Relaxed structures: Cu2ClI

Films of Cu2ClI with (010) faces were cut to different thicknesses. Each has the bulk's composition, and bare surfaces. Indices refer to the conventional cell of the ordered crystal (Pmc21). The in-plane lattice was held at the bulk's, and all atoms relaxed.

The (010) surface of Cu2ClI (Pmc21), 7.0 Å film, relaxed in PBE (Quantum ESPRESSO):
8
Lattice="6.6806 0 0 0 4.0948 0 0 0 17.557" pbc="T T F"
I 6.438 0 6.914
Cl 3.321 2.047 7.183
Cu 1.128 2.047 7.666
Cu 4.145 0 8.222
Cu 0.805 0 9.335
Cu 4.469 2.047 9.891
Cl 6.661 2.047 10.374
I 3.097 0 10.643

The (010) surface of Cu2ClI (Pmc21), 14.0 Å film, relaxed in PBE (Quantum ESPRESSO):
16
Lattice="6.6806 0 0 0 4.0948 0 0 0 24.5503" pbc="T T F"
I 0.038 0 6.281
Cl 3.27 2.047 7.54
Cu 4.543 0 7.641
Cu 6.433 2.047 7.803
Cu 4.477 2.047 9.48
Cl 0.136 2.047 10.094
I 3.534 0 10.978
Cu 0.952 0 11.074
Cu 4.292 0 13.476
I 0.194 0 13.572
Cl 3.477 2.047 14.456
Cu 1.136 2.047 15.071
Cu 3.093 2.047 16.747
Cu 1.203 0 16.91
Cl 6.61 2.047 17.011
I 3.378 0 18.269

The (010) surface of Cu2ClI (Pmc21), 21.0 Å film, relaxed in PBE (Quantum ESPRESSO):
24
Lattice="6.6806 0 0 0 4.0948 0 0 0 31.5437" pbc="T T F"
I 6.445 0 6.416
Cl 3.062 2.047 7.62
Cu 4.25 0 7.681
Cu 0.61 2.047 7.682
Cu 4.385 2.047 9.56
Cl 0.027 2.047 10.002
Cu 0.81 0 11.003
I 3.407 0 11.008
I 0.076 0 13.518
Cu 4.156 0 13.523
Cl 3.432 2.047 14.597
Cu 1.073 2.047 14.767
Cu 4.413 2.047 16.776
Cl 0.092 2.047 16.947
Cu 0.816 0 18.021
I 3.416 0 18.026
I 0.067 0 20.536
Cu 4.151 0 20.541
Cl 3.367 2.047 21.542
Cu 1.045 2.047 21.984
Cu 0.909 0 23.863
Cu 3.95 2.047 23.862
Cl 6.402 2.047 23.923
I 3.105 0 25.128
